Relaxed structures: Au3TaTe4

Biaxial strain was applied to Au3TaTe4 in the (001) plane. Positive strain is tensile. The atoms and the rest of the lattice relaxed, so that the only stress is the imposed one.

Au3TaTe4 (P-42m), -1% biaxial strain in the (001) plane, relaxed in r2SCAN (VASP):
{"group": "P-42m", "cell": {"a": 6.104, "c": 6.123}, "sites": [["Au", "1b", 0.5, 0.5, 0.5], ["Au", "2f", 0, 0.5, 0.5], ["Ta", "1d", 0.5, 0.5, 0], ["Te", "4n", 0.2327, 0.2327, 0.213]]}

Au3TaTe4 (P-42m), -1% biaxial strain in the (001) plane, relaxed in PBEsol (VASP):
{"group": "P-42m", "cell": {"a": 5.966, "c": 6.018}, "sites": [["Au", "1b", 0.5, 0.5, 0.5], ["Au", "2f", 0, 0.5, 0.5], ["Ta", "1d", 0.5, 0.5, 0], ["Te", "4n", 0.2242, 0.2242, 0.2089]]}

Au3TaTe4 (P-42m), +1% biaxial strain in the (001) plane, relaxed in r2SCAN (VASP):
{"group": "P-42m", "cell": {"a": 6.228, "c": 6.031}, "sites": [["Au", "1b", 0.5, 0.5, 0.5], ["Au", "2f", 0, 0.5, 0.5], ["Ta", "1d", 0.5, 0.5, 0], ["Te", "4n", 0.2366, 0.2366, 0.2147]]}

Au3TaTe4 (P-42m), +1% biaxial strain in the (001) plane, relaxed in PBEsol (VASP):
{"group": "P-42m", "cell": {"a": 6.086, "c": 5.925}, "sites": [["Au", "1b", 0.5, 0.5, 0.5], ["Au", "2f", 0, 0.5, 0.5], ["Ta", "1d", 0.5, 0.5, 0], ["Te", "4n", 0.2281, 0.2281, 0.2103]]}

Au3TaTe4 (P-42m), +2% biaxial strain in the (001) plane, relaxed in r2SCAN (VASP):
{"group": "P-42m", "cell": {"a": 6.289, "c": 5.991}, "sites": [["Au", "1b", 0.5, 0.5, 0.5], ["Au", "2f", 0, 0.5, 0.5], ["Ta", "1d", 0.5, 0.5, 0], ["Te", "4n", 0.2387, 0.2387, 0.2157]]}

Au3TaTe4 (P-42m), +2% biaxial strain in the (001) plane, relaxed in PBEsol (VASP):
{"group": "P-42m", "cell": {"a": 6.146, "c": 5.886}, "sites": [["Au", "1b", 0.5, 0.5, 0.5], ["Au", "2f", 0, 0.5, 0.5], ["Ta", "1d", 0.5, 0.5, 0], ["Te", "4n", 0.2303, 0.2303, 0.2113]]}

Au3TaTe4 (P-42m), +2% biaxial strain in the (001) plane, other dimensions held, relaxed in r2SCAN (VASP):
{"group": "P-42m", "cell": {"a": 6.289, "c": 6.075}, "sites": [["Au", "1b", 0.5, 0.5, 0.5], ["Au", "2f", 0, 0.5, 0.5], ["Ta", "1d", 0.5, 0.5, 0], ["Te", "4n", 0.2403, 0.2403, 0.2172]]}

Au3TaTe4 (P-42m), +2% biaxial strain in the (001) plane, other dimensions held, relaxed in PBEsol (VASP):
{"group": "P-42m", "cell": {"a": 6.146, "c": 5.969}, "sites": [["Au", "1b", 0.5, 0.5, 0.5], ["Au", "2f", 0, 0.5, 0.5], ["Ta", "1d", 0.5, 0.5, 0], ["Te", "4n", 0.2321, 0.2321, 0.2133]]}
